Relaxed structures: Sn3Ge3Se4Te2

In Sn3Ge3Se4Te2, one Te atom in 6 (next to 4 Ge and 2 Sn) was replaced by As, I or Bi. All runs used one cell of 36 atoms, in which the atoms and the lattice relaxed.

As substituting for Te (next to 4 Ge and 2 Sn) in Sn3Ge3Se4Te2 (Cm), 1 in 6, relaxed in r2SCAN (our DFT code):
36
Lattice="1.6273 -4.092 -8.6419 9.1377 6.1415 0.3297 9.1358 -6.1387 0.3315" pbc="T T T"
As 4.473 -4.096 -7.684
Te 13.661 -6.157 -7.299
Sn 7.198 -4.093 -7.255
Te 13.66 -2.021 -7.302
Sn 7.483 0.015 -7.216
Sn 16.616 -2.054 -6.884
Se 10.487 -8.204 -6.014
Se 10.472 -4.095 -6.011
Ge 3.98 -2.23 -5.982
Se 10.484 0.027 -6.023
Ge 13.117 0.186 -5.644
Ge 13.041 -4.089 -5.505
Te 6.982 -6.136 -4.594
Te 6.994 -2.055 -4.607
Te 16.124 -4.083 -4.271
Sn 9.959 -6.147 -4.125
Sn 9.976 -2.035 -4.135
Sn 9.962 2.048 -4.12
Se 3.875 0.002 -3.141
Se 13.014 -2.064 -2.775
Ge 6.399 -0.006 -2.758
Se 13.01 2.068 -2.782
Ge 6.394 -4.086 -2.725
Ge 15.53 -2.039 -2.396
Se 9.824 -4.085 -1.674
Se 9.815 -0.001 -1.662
Se 9.82 4.092 -1.66
Ge 3.299 -1.997 -1.489
Ge 12.447 -4.133 -1.157
Ge 12.474 -0.001 -1.186
Se 6.219 -2.044 -0.448
Se 6.217 2.041 -0.443
Se 15.413 0.005 -0.1
Sn 9.057 -2.036 0.106
Sn 9.054 2.033 0.114
Sn 9.24 -6.133 0.157

As substituting for Te (next to 4 Ge and 2 Sn) in Sn3Ge3Se4Te2 (Cm), 1 in 6, relaxed in PBEsol (our DFT code):
36
Lattice="1.9105 -4.106 -8.1442 9.0463 6.1608 -0.0051 9.0497 -6.1661 0" pbc="T T T"
Te 13.797 -6.174 -7.357
As 4.734 -4.121 -7.424
Te 13.802 -2.048 -7.367
Sn 7.456 -4.111 -6.931
Sn 16.759 -2.066 -6.895
Sn 7.707 0.015 -6.896
Se 10.61 -8.232 -6.055
Se 10.57 -4.111 -6.067
Se 10.599 0.01 -6.06
Ge 4.265 -2.242 -5.659
Ge 13.31 0.191 -5.65
Ge 13.212 -4.1 -5.47
Te 7.067 -6.172 -4.583
Te 16.128 -4.116 -4.589
Te 7.075 -2.056 -4.589
Sn 10.078 -6.159 -4.113
Sn 10.095 -2.052 -4.109
Sn 10.092 2.054 -4.087
Se 12.957 -2.102 -3.19
Se 3.91 0.006 -3.216
Se 12.97 2.072 -3.201
Ge 6.497 -4.108 -2.66
Ge 15.52 -2.064 -2.664
Ge 6.489 -0.002 -2.674
Se 9.65 -4.111 -2
Se 9.657 -0.005 -1.986
Se 9.65 4.108 -1.992
Ge 12.386 -4.174 -1.486
Ge 3.321 -1.961 -1.469
Ge 12.449 0 -1.541
Se 6.091 -2.055 -0.715
Se 15.192 -0.005 -0.719
Se 6.098 2.044 -0.718
Sn 9.135 -6.159 -0.095
Sn 8.962 -2.044 -0.121
Sn 8.961 2.044 -0.118

As substituting for Te (next to 4 Ge and 2 Sn) in Sn3Ge3Se4Te2 (Cm), 1 in 6, relaxed in LDA (CP2K):
36
Lattice="1.7705 -4.0637 -8.1842 8.9498 6.0957 0.127 8.9462 -6.0901 0.1239" pbc="T T T"
As 4.559 -4.066 -7.395
Te 13.538 -6.104 -7.204
Te 13.54 -2.01 -7.21
Sn 7.241 -4.067 -6.92
Sn 7.499 0.011 -6.877
Sn 16.447 -2.042 -6.751
Se 10.412 -8.135 -5.941
Se 10.376 -4.06 -5.942
Se 10.412 0.02 -5.94
Ge 4.089 -2.225 -5.654
Ge 13.036 0.193 -5.524
Ge 12.945 -4.057 -5.352
Te 6.95 -6.096 -4.509
Te 6.963 -2.031 -4.517
Te 15.908 -4.054 -4.389
Sn 9.887 -6.093 -4.028
Sn 9.906 -2.027 -4.029
Sn 9.899 2.033 -4.008
Se 3.851 0.008 -3.151
Se 12.794 -2.061 -2.994
Se 12.8 2.061 -2.999
Ge 6.377 -4.061 -2.615
Ge 6.376 -0.007 -2.634
Ge 15.306 -2.028 -2.491
Se 9.553 -4.053 -1.852
Se 9.56 0.003 -1.841
Se 9.559 4.064 -1.839
Ge 3.255 -1.96 -1.452
Ge 12.268 -0.001 -1.379
Ge 12.217 -4.123 -1.327
Se 6.041 -2.025 -0.62
Se 6.04 2.027 -0.612
Se 15.041 0.006 -0.489
Sn 9.004 -6.086 0.009
Sn 8.844 -2.018 -0.027
Sn 8.845 2.02 -0.022

I substituting for Te (next to 4 Ge and 2 Sn) in Sn3Ge3Se4Te2 (Cm), 1 in 6, relaxed in r2SCAN (our DFT code):
36
Lattice="1.65 -4.1813 -8.5786 9.2506 6.2528 0.3442 9.2875 -6.3068 0.3607" pbc="T T T"
I 4.687 -4.221 -7.509
Te 13.944 -6.325 -7.225
Te 13.94 -2.149 -7.243
Sn 7.818 -4.206 -7.117
Sn 7.64 -0.026 -7.142
Sn 16.922 -2.13 -6.794
Se 10.658 -4.216 -5.938
Se 10.687 -0.053 -5.899
Se 10.723 -8.35 -5.826
Ge 3.949 -1.841 -5.556
Ge 13.293 -4.215 -5.493
Ge 13.204 -0.214 -5.336
Te 7.062 -6.307 -4.527
Te 7.08 -2.127 -4.549
Te 16.329 -4.235 -4.193
Sn 10.061 -6.279 -4.003
Sn 10.069 -2.122 -4.019
Sn 10.06 2.081 -4.026
Se 3.833 -0.103 -3.326
Se 13.104 -2.082 -2.894
Se 13.091 2.036 -2.876
Ge 6.404 -0.039 -2.792
Ge 6.422 -4.211 -2.746
Ge 15.697 -2.133 -2.4
Ge 3.26 -2.161 -1.662
Se 9.912 4.156 -1.671
Se 9.961 -4.19 -1.636
Se 9.928 -0.027 -1.643
Ge 12.496 -4.122 -1.321
Ge 12.484 0.011 -1.245
Se 6.45 -2.109 -0.376
Se 6.442 2.054 -0.364
Se 15.689 -0.054 -0.053
Sn 9.23 -2.106 0.197
Sn 9.216 2.086 0.173
Sn 18.435 -0.062 0.523

I substituting for Te (next to 4 Ge and 2 Sn) in Sn3Ge3Se4Te2 (Cm), 1 in 6, relaxed in PBEsol (our DFT code):
36
Lattice="1.8087 -4.1534 -8.172 9.1063 6.2229 0.1231 9.1206 -6.2442 0.1296" pbc="T T T"
I 4.707 -4.159 -7.34
Te 13.817 -6.251 -7.246
Te 13.813 -2.106 -7.233
Sn 7.802 -4.158 -6.868
Sn 7.661 -0.02 -6.889
Sn 16.783 -2.084 -6.748
Se 10.647 -8.301 -5.895
Se 10.622 -4.168 -5.926
Se 10.633 -0.028 -5.911
Ge 13.264 -4.161 -5.367
Ge 4.078 -1.879 -5.286
Ge 13.175 -0.185 -5.217
Te 7.073 -6.238 -4.539
Te 7.072 -2.097 -4.545
Te 16.18 -4.181 -4.416
Sn 10.055 -6.243 -3.96
Sn 10.051 -2.089 -3.964
Sn 10.061 2.079 -3.983
Se 3.911 -0.052 -3.231
Se 13.031 -2.058 -3.103
Se 13.014 2.051 -3.091
Ge 6.495 -4.16 -2.636
Ge 6.502 -0.015 -2.649
Ge 15.659 -2.089 -2.513
Se 9.72 4.145 -1.855
Se 9.76 -4.162 -1.835
Se 9.741 -0.01 -1.846
Ge 3.338 -2.164 -1.568
Ge 12.396 -4.067 -1.418
Ge 12.378 0.018 -1.375
Se 6.151 -2.089 -0.656
Se 6.158 2.056 -0.667
Se 15.265 -0.023 -0.535
Sn 8.998 -2.09 0.016
Sn 8.99 2.082 0.001
Sn 18.038 -0.028 0.133

I substituting for Te (next to 4 Ge and 2 Sn) in Sn3Ge3Se4Te2 (Cm), 1 in 6, relaxed in LDA (CP2K):
36
Lattice="1.7738 -4.1247 -8.1468 9.0453 6.1779 0.1492 9.0628 -6.204 0.1567" pbc="T T T"
I 4.664 -4.13 -7.3
Te 13.714 -6.213 -7.17
Te 13.707 -2.093 -7.156
Sn 7.575 -0.022 -6.862
Sn 7.731 -4.128 -6.848
Sn 16.635 -2.073 -6.699
Se 10.533 -4.143 -5.865
Se 10.559 -8.244 -5.83
Se 10.54 -0.033 -5.847
Ge 13.14 -4.137 -5.325
Ge 4.011 -1.876 -5.283
Ge 13.046 -0.183 -5.173
Te 7.03 -6.195 -4.494
Te 7.029 -2.085 -4.5
Te 16.079 -4.154 -4.341
Sn 9.974 2.062 -3.963
Sn 9.97 -6.198 -3.938
Sn 9.964 -2.079 -3.942
Se 3.878 -0.057 -3.198
Se 12.936 -2.044 -3.044
Se 12.92 2.034 -3.032
Ge 6.439 -4.138 -2.622
Ge 6.45 -0.018 -2.636
Ge 15.542 -2.075 -2.472
Se 9.693 -4.136 -1.795
Se 9.674 -0.012 -1.806
Se 9.658 4.114 -1.814
Ge 3.295 -2.139 -1.563
Ge 12.295 -4.061 -1.402
Ge 12.283 0.015 -1.362
Se 6.149 -2.074 -0.607
Se 6.153 2.045 -0.62
Se 15.194 -0.026 -0.463
Sn 8.945 -2.075 0.026
Sn 8.935 2.066 0.01
Sn 17.927 -0.034 0.174

Bi substituting for Te (next to 4 Ge and 2 Sn) in Sn3Ge3Se4Te2 (Cm), 1 in 6, relaxed in r2SCAN (our DFT code):
36
Lattice="1.6014 -4.135 -8.6967 9.1578 6.202 0.3672 9.1601 -6.2052 0.3701" pbc="T T T"
Bi 4.5 -4.145 -7.72
Te 13.682 -6.195 -7.267
Sn 7.446 -4.14 -7.261
Te 13.682 -2.081 -7.272
Sn 7.48 0.002 -7.212
Sn 16.637 -2.073 -6.847
Se 10.452 -4.135 -6.052
Se 10.46 -8.269 -6.02
Se 10.461 -0.005 -6.014
Ge 3.901 -2.08 -5.889
Ge 13.063 -4.131 -5.512
Ge 13.064 0.004 -5.498
Te 6.986 -6.205 -4.586
Te 6.979 -2.069 -4.575
Sn 9.957 -6.203 -4.16
Te 16.128 -4.139 -4.214
Sn 9.962 -2.066 -4.152
Sn 9.962 2.066 -4.147
Se 3.865 0.012 -3.132
Se 13.016 2.046 -2.788
Ge 6.376 -4.145 -2.748
Se 13.033 -2.07 -2.746
Ge 6.401 -0.003 -2.732
Ge 15.546 -2.064 -2.364
Se 9.833 -4.137 -1.66
Se 9.833 -0.002 -1.664
Se 9.826 4.14 -1.679
Ge 3.264 -2 -1.543
Ge 12.47 0 -1.195
Ge 12.437 -4.192 -1.147
Se 6.316 -2.077 -0.381
Se 6.317 2.072 -0.379
Se 15.437 -0.003 -0.005
Sn 9.131 -6.201 0.098
Sn 9.121 -2.063 0.122
Sn 9.121 2.062 0.117

Bi substituting for Te (next to 4 Ge and 2 Sn) in Sn3Ge3Se4Te2 (Cm), 1 in 6, relaxed in PBEsol (our DFT code):
36
Lattice="1.8265 -4.1183 -8.2106 9.0335 6.1675 0.0912 9.0723 -6.2261 0.1179" pbc="T T T"
Bi 4.662 -4.141 -7.426
Te 13.733 -6.222 -7.256
Te 13.725 -2.107 -7.278
Sn 7.6 -4.133 -6.924
Sn 7.604 -0.01 -6.9
Sn 16.664 -2.099 -6.796
Se 10.557 -8.282 -5.986
Se 10.552 -4.158 -5.999
Se 10.534 -0.031 -5.992
Ge 4.122 -2.069 -5.546
Ge 13.182 -4.141 -5.41
Ge 13.167 -0.006 -5.407
Te 7.063 -6.224 -4.542
Te 7.043 -2.086 -4.536
Te 16.107 -4.182 -4.435
Sn 10.026 2.05 -4.054
Sn 10.041 -6.212 -4.039
Sn 10.027 -2.081 -4.039
Se 3.908 0.007 -3.179
Se 12.962 -2.112 -3.07
Se 12.951 1.987 -3.093
Ge 6.462 -4.152 -2.645
Ge 6.477 -0.003 -2.64
Ge 15.508 -2.091 -2.539
Se 9.682 -4.164 -1.88
Se 9.654 -0.026 -1.897
Se 9.649 4.1 -1.903
Ge 3.315 -1.994 -1.5
Ge 12.401 -4.201 -1.387
Ge 12.405 -0.024 -1.429
Se 6.119 2.039 -0.651
Se 6.125 -2.105 -0.647
Se 15.137 -0.063 -0.549
Sn 8.964 -2.086 -0.046
Sn 8.957 2.041 -0.042
Sn 18.008 -0.05 0.056

Bi substituting for Te (next to 4 Ge and 2 Sn) in Sn3Ge3Se4Te2 (Cm), 1 in 6, relaxed in LDA (CP2K):
36
Lattice="1.755 -4.0905 -8.2196 8.9765 6.1256 0.1565 8.9902 -6.1457 0.1602" pbc="T T T"
Bi 4.577 -4.094 -7.397
Te 13.577 -6.145 -7.174
Te 13.573 -2.066 -7.183
Sn 7.463 -4.094 -6.928
Sn 7.491 -0.007 -6.896
Sn 16.476 -2.064 -6.737
Se 10.424 -8.183 -5.919
Se 10.419 -4.108 -5.929
Se 10.42 -0.013 -5.92
Ge 4.023 -2.069 -5.539
Ge 13.011 -4.098 -5.353
Ge 13.005 0.009 -5.364
Te 6.984 -6.144 -4.503
Te 6.974 -2.055 -4.494
Te 15.956 -4.109 -4.342
Sn 9.91 -6.144 -4.022
Sn 9.907 -2.054 -4.023
Sn 9.912 2.036 -4.023
Se 3.866 0.004 -3.143
Se 12.851 -2.06 -2.98
Se 12.836 2.013 -2.992
Ge 6.383 -4.108 -2.632
Ge 6.402 -0.009 -2.627
Ge 15.367 -2.053 -2.471
Se 9.605 -4.098 -1.82
Se 9.589 -0.009 -1.824
Se 9.591 4.077 -1.822
Ge 3.266 -1.996 -1.498
Ge 12.285 -0.012 -1.369
Ge 12.273 -4.144 -1.342
Se 6.106 -2.058 -0.586
Se 6.105 2.041 -0.588
Se 15.047 -0.016 -0.433
Sn 8.903 -6.144 -0.015
Sn 8.895 -2.051 -0.019
Sn 8.893 2.032 -0.015
